Relaxed structures: In7GaSe4S4

In In7GaSe4S4, one S atom in 12 (site 2 of 4) was replaced by Sb or I. All runs used one cell of 48 atoms, in which the atoms and the lattice relaxed.

In7GaSe4S4 (P3m1), relaxed in rVV10:
{"group": "P3m1", "cell": {"a": 3.991, "c": 32.995}, "sites": [["Ga", "1c", "2/3", "1/3", 0.3271], ["In", "1b", "1/3", "2/3", 0.0885], ["In", "1b", "1/3", "2/3", 0.1746], ["In", "1b", "1/3", "2/3", 0.5749], ["In", "1b", "1/3", "2/3", 0.6608], ["In", "1c", "2/3", "1/3", 0.408], ["In", "1c", "2/3", "1/3", 0.8357], ["In", "1c", "2/3", "1/3", 0.9215], ["S", "1b", "1/3", "2/3", 0.2989], ["S", "1c", "2/3", "1/3", 0.0534], ["S", "1c", "2/3", "1/3", 0.2095], ["S", "1c", "2/3", "1/3", 0.5397], ["Se", "1b", "1/3", "2/3", 0.4487], ["Se", "1b", "1/3", "2/3", 0.7947], ["Se", "1b", "1/3", "2/3", 0.9623], ["Se", "1c", "2/3", "1/3", 0.7017]]}

In7GaSe4S4 (P3m1), relaxed in r2SCAN+rVV10:
{"group": "P3m1", "cell": {"a": 3.905, "c": 33.084}, "sites": [["Ga", "1b", "1/3", "2/3", 0.3281], ["In", "1b", "1/3", "2/3", 0.4073], ["In", "1b", "1/3", "2/3", 0.8365], ["In", "1b", "1/3", "2/3", 0.9205], ["In", "1c", "2/3", "1/3", 0.0893], ["In", "1c", "2/3", "1/3", 0.1737], ["In", "1c", "2/3", "1/3", 0.5758], ["In", "1c", "2/3", "1/3", 0.66], ["S", "1b", "1/3", "2/3", 0.0545], ["S", "1b", "1/3", "2/3", 0.2084], ["S", "1b", "1/3", "2/3", 0.541], ["S", "1c", "2/3", "1/3", 0.3002], ["Se", "1b", "1/3", "2/3", 0.7002], ["Se", "1c", "2/3", "1/3", 0.4473], ["Se", "1c", "2/3", "1/3", 0.7963], ["Se", "1c", "2/3", "1/3", 0.9607]]}

Sb substituting for S (site 2 of 4) in In7GaSe4S4 (P3m1), 1 in 12, relaxed in r2SCAN+D3(BJ):
{"group": "P31m", "cell": {"a": 6.833, "c": 32.912}, "sites": [["Ga", "1a", 0, 0, 0.6713], ["Ga", "2b", "1/3", "2/3", 0.6713], ["In", "1a", 0, 0, 0.0793], ["In", "1a", 0, 0, 0.1638], ["In", "1a", 0, 0, 0.5917], ["In", "2b", "1/3", "2/3", 0.0792], ["In", "2b", "1/3", "2/3", 0.1637], ["In", "2b", "1/3", "2/3", 0.5917], ["In", "3c", 0, 0.3333, 0.4241], ["In", "3c", 0, 0.3333, 0.3394], ["In", "3c", 0, 0.3384, 0.9127], ["In", "3c", 0, 0.344, 0.8277], ["S", "1a", 0, 0, 0.4583], ["S", "1a", 0, 0, 0.9453], ["S", "2b", "1/3", "2/3", 0.4582], ["S", "2b", "1/3", "2/3", 0.7942], ["S", "2b", "1/3", "2/3", 0.9482], ["S", "3c", 0, 0.3342, 0.6982], ["Sb", "1a", 0, 0, 0.785], ["Se", "1a", 0, 0, 0.2998], ["Se", "2b", "1/3", "2/3", 0.2998], ["Se", "3c", 0, 0.3331, 0.0398], ["Se", "3c", 0, 0.3334, 0.5523], ["Se", "3c", 0, 0.3335, 0.2035]]}

Sb substituting for S (site 2 of 4) in In7GaSe4S4 (P3m1), 1 in 12, relaxed in rVV10:
{"group": "P31m", "cell": {"a": 6.979, "c": 32.888}, "sites": [["Ga", "1a", 0, 0, 0.671], ["Ga", "2b", "1/3", "2/3", 0.6716], ["In", "1a", 0, 0, 0.0789], ["In", "1a", 0, 0, 0.165], ["In", "1a", 0, 0, 0.5898], ["In", "2b", "1/3", "2/3", 0.0787], ["In", "2b", "1/3", "2/3", 0.1648], ["In", "2b", "1/3", "2/3", 0.5902], ["In", "3c", 0, 0.3333, 0.4247], ["In", "3c", 0, 0.3333, 0.3385], ["In", "3c", 0, 0.3377, 0.9141], ["In", "3c", 0, 0.341, 0.8274], ["S", "1a", 0, 0, 0.4594], ["S", "1a", 0, 0, 0.9477], ["S", "2b", "1/3", "2/3", 0.4593], ["S", "2b", "1/3", "2/3", 0.7942], ["S", "2b", "1/3", "2/3", 0.9503], ["S", "3c", 0, 0.3343, 0.6987], ["Sb", "1a", 0, 0, 0.783], ["Se", "1a", 0, 0, 0.2981], ["Se", "2b", "1/3", "2/3", 0.2981], ["Se", "3c", 0, 0.333, 0.0386], ["Se", "3c", 0, 0.3335, 0.2055], ["Se", "3c", 0, 0.3339, 0.5499]]}

Sb substituting for S (site 2 of 4) in In7GaSe4S4 (P3m1), 1 in 12, relaxed in r2SCAN+rVV10:
{"group": "P31m", "cell": {"a": 6.828, "c": 32.882}, "sites": [["Ga", "1a", 0, 0, 0.6712], ["Ga", "2b", "1/3", "2/3", 0.6714], ["In", "1a", 0, 0, 0.0793], ["In", "1a", 0, 0, 0.1639], ["In", "1a", 0, 0, 0.5915], ["In", "2b", "1/3", "2/3", 0.0792], ["In", "2b", "1/3", "2/3", 0.1638], ["In", "2b", "1/3", "2/3", 0.5916], ["In", "3c", 0, 0.3333, 0.4241], ["In", "3c", 0, 0.3333, 0.3393], ["In", "3c", 0, 0.3387, 0.9127], ["In", "3c", 0, 0.3446, 0.8277], ["S", "1a", 0, 0, 0.4585], ["S", "1a", 0, 0, 0.9454], ["S", "2b", "1/3", "2/3", 0.4585], ["S", "2b", "1/3", "2/3", 0.7939], ["S", "2b", "1/3", "2/3", 0.9486], ["S", "3c", 0, 0.334, 0.6983], ["Sb", "1a", 0, 0, 0.785], ["Se", "1a", 0, 0, 0.2996], ["Se", "2b", "1/3", "2/3", 0.2996], ["Se", "3c", 0, 0.333, 0.0396], ["Se", "3c", 0, 0.3335, 0.2038], ["Se", "3c", 0, 0.3335, 0.552]]}

I substituting for S (site 2 of 4) in In7GaSe4S4 (P3m1), 1 in 12, relaxed in r2SCAN+D3(BJ):
{"group": "P31m", "cell": {"a": 6.799, "c": 33.359}, "sites": [["Ga", "1a", 0, 0, 0.6674], ["Ga", "2b", "1/3", "2/3", 0.6679], ["I", "1a", 0, 0, 0.7887], ["In", "1a", 0, 0, 0.0814], ["In", "1a", 0, 0, 0.1647], ["In", "1a", 0, 0, 0.5889], ["In", "2b", "1/3", "2/3", 0.0812], ["In", "2b", "1/3", "2/3", 0.1646], ["In", "2b", "1/3", "2/3", 0.5893], ["In", "3c", 0, 0.3333, 0.4227], ["In", "3c", 0, 0.3333, 0.3391], ["In", "3c", 0, 0.3366, 0.9156], ["In", "3c", 0, 0.3814, 0.8329], ["S", "1a", 0, 0, 0.4566], ["S", "1a", 0, 0, 0.9475], ["S", "2b", "1/3", "2/3", 0.4566], ["S", "2b", "1/3", "2/3", 0.7919], ["S", "2b", "1/3", "2/3", 0.9498], ["S", "3c", 0, 0.3334, 0.6951], ["Se", "1a", 0, 0, 0.2996], ["Se", "2b", "1/3", "2/3", 0.2996], ["Se", "3c", 0, 0.3329, 0.0417], ["Se", "3c", 0, 0.3335, 0.2041], ["Se", "3c", 0, 0.3339, 0.5499]]}

I substituting for S (site 2 of 4) in In7GaSe4S4 (P3m1), 1 in 12, relaxed in rVV10:
{"group": "P31m", "cell": {"a": 6.968, "c": 33.212}, "sites": [["Ga", "1a", 0, 0, 0.6675], ["Ga", "2b", "1/3", "2/3", 0.6687], ["I", "1a", 0, 0, 0.7855], ["In", "1a", 0, 0, 0.0807], ["In", "1a", 0, 0, 0.166], ["In", "1a", 0, 0, 0.5871], ["In", "2b", "1/3", "2/3", 0.0805], ["In", "2b", "1/3", "2/3", 0.1659], ["In", "2b", "1/3", "2/3", 0.5882], ["In", "3c", 0, 0.3333, 0.3383], ["In", "3c", 0, 0.3333, 0.4237], ["In", "3c", 0, 0.337, 0.9176], ["In", "3c", 0, 0.3732, 0.8312], ["S", "1a", 0, 0, 0.4581], ["S", "1a", 0, 0, 0.949], ["S", "2b", "1/3", "2/3", 0.4581], ["S", "2b", "1/3", "2/3", 0.7906], ["S", "2b", "1/3", "2/3", 0.9516], ["S", "3c", 0, 0.3333, 0.6963], ["Se", "1a", 0, 0, 0.298], ["Se", "2b", "1/3", "2/3", 0.2981], ["Se", "3c", 0, 0.3329, 0.0403], ["Se", "3c", 0, 0.3336, 0.2061], ["Se", "3c", 0, 0.3346, 0.548]]}

I substituting for S (site 2 of 4) in In7GaSe4S4 (P3m1), 1 in 12, relaxed in r2SCAN+rVV10:
{"group": "P31m", "cell": {"a": 6.794, "c": 33.322}, "sites": [["Ga", "1a", 0, 0, 0.6675], ["Ga", "2b", "1/3", "2/3", 0.668], ["I", "1a", 0, 0, 0.7886], ["In", "1a", 0, 0, 0.0813], ["In", "1a", 0, 0, 0.1647], ["In", "1a", 0, 0, 0.5889], ["In", "2b", "1/3", "2/3", 0.0812], ["In", "2b", "1/3", "2/3", 0.1646], ["In", "2b", "1/3", "2/3", 0.5893], ["In", "3c", 0, 0.3333, 0.3391], ["In", "3c", 0, 0.3333, 0.4227], ["In", "3c", 0, 0.3366, 0.9157], ["In", "3c", 0, 0.3816, 0.8328], ["S", "1a", 0, 0, 0.4569], ["S", "1a", 0, 0, 0.9477], ["S", "2b", "1/3", "2/3", 0.4569], ["S", "2b", "1/3", "2/3", 0.7916], ["S", "2b", "1/3", "2/3", 0.95], ["S", "3c", 0, 0.3334, 0.6955], ["Se", "1a", 0, 0, 0.2993], ["Se", "2b", "1/3", "2/3", 0.2994], ["Se", "3c", 0, 0.333, 0.0414], ["Se", "3c", 0, 0.3335, 0.2042], ["Se", "3c", 0, 0.3339, 0.5498]]}
